Relaxed structures: Al2B3P5

In Al2B3P5, one B atom in 9 (site 3 of 3) was replaced by Si, Ge or Hg. All runs used one cell of 30 atoms, in which the atoms and the lattice relaxed.

Si substituting for B (site 3 of 3) in Al2B3P5 (Cm), 1 in 9, relaxed in PBEsol (GPAW):
30
Lattice="5.8804 -5.1895 0.0276 5.8804 5.1895 0.0276 -4.2405 0 7.4228" pbc="T T T"
P 6.322 0 0.876
P 6.228 -3.462 1.041
P 6.228 3.462 1.041
Al 2.622 -1.779 1.61
Al 2.622 1.779 1.61
Al 8.569 0 1.664
B 5.458 -3.507 2.902
Si 5.412 0 2.926
B 5.458 3.507 2.902
P 3.415 -3.455 2.982
P 3.154 0 2.982
P 3.415 3.455 2.982
P 0.162 0 3.824
P 6.152 -1.899 3.915
P 6.152 1.899 3.915
B 2.161 -3.439 4.562
B 2.023 0 4.599
B 2.161 3.439 4.562
P 2.46 -1.728 5.617
P 8.321 0 5.645
P 2.46 1.728 5.617
Al -1.1 0 5.801
Al 4.809 -1.734 5.859
Al 4.809 1.734 5.859
P -0.343 -1.711 7.12
P 5.566 0 7.139
P -0.343 1.711 7.12
B 1.59 -1.761 7.398
B 1.59 1.761 7.398
B 7.489 0 7.458

Ge substituting for B (site 3 of 3) in Al2B3P5 (Cm), 1 in 9, relaxed in PBEsol (GPAW):
30
Lattice="5.8957 -5.2075 0.024 5.8957 5.2075 0.024 -4.2562 0 7.4361" pbc="T T T"
P 6.38 0 0.826
P 6.242 -3.47 1.034
P 6.242 3.47 1.034
Al 2.616 -1.797 1.61
Al 8.612 0 1.649
Al 2.616 1.797 1.61
B 5.479 -3.526 2.903
Ge 5.407 0 2.923
B 5.479 3.526 2.903
P 3.428 -3.467 2.981
P 3.072 0 2.972
P 3.428 3.467 2.981
P 0.148 0 3.836
P 6.175 -1.954 3.948
P 6.175 1.954 3.948
B 2.171 -3.445 4.564
B 2.009 0 4.617
B 2.171 3.445 4.564
P 2.467 -1.735 5.623
P 8.341 0 5.641
P 2.467 1.735 5.623
Al -1.113 0 5.816
Al 4.822 -1.753 5.88
Al 4.822 1.753 5.88
P -0.348 -1.706 7.143
P 5.591 0 7.132
P -0.348 1.706 7.143
B 1.59 -1.767 7.401
B 1.59 1.767 7.401
B 7.513 0 7.459

Hg substituting for B (site 3 of 3) in Al2B3P5 (Cm), 1 in 9, relaxed in PBEsol (GPAW):
30
Lattice="5.9354 -5.1746 0.0443 5.9354 5.1746 0.0443 -4.2593 0 7.5087" pbc="T T T"
P 6.457 0 0.803
P 6.289 -3.433 1.061
P 6.289 3.433 1.061
Al 2.624 -1.772 1.636
Al 2.624 1.772 1.636
Al 8.644 0 1.668
B 5.526 -3.515 2.965
P 3.475 -3.444 3.021
P 2.996 0 3.042
Hg 5.405 0 3.018
P 3.475 3.444 3.021
B 5.526 3.515 2.965
P 0.102 0 3.909
P 6.277 -2.024 4.057
P 6.277 2.024 4.057
B 2.225 -3.384 4.613
B 2.225 3.384 4.613
B 1.969 0 4.674
P 2.533 -1.705 5.694
P 8.409 0 5.723
P 2.533 1.705 5.694
Al 4.911 -1.729 5.941
Al -1.132 0 5.893
Al 4.911 1.729 5.941
P -0.327 -1.692 7.244
P -0.327 1.692 7.244
P 5.688 0 7.26
B 1.625 -1.742 7.464
B 1.625 1.742 7.464
B 7.604 0 7.56
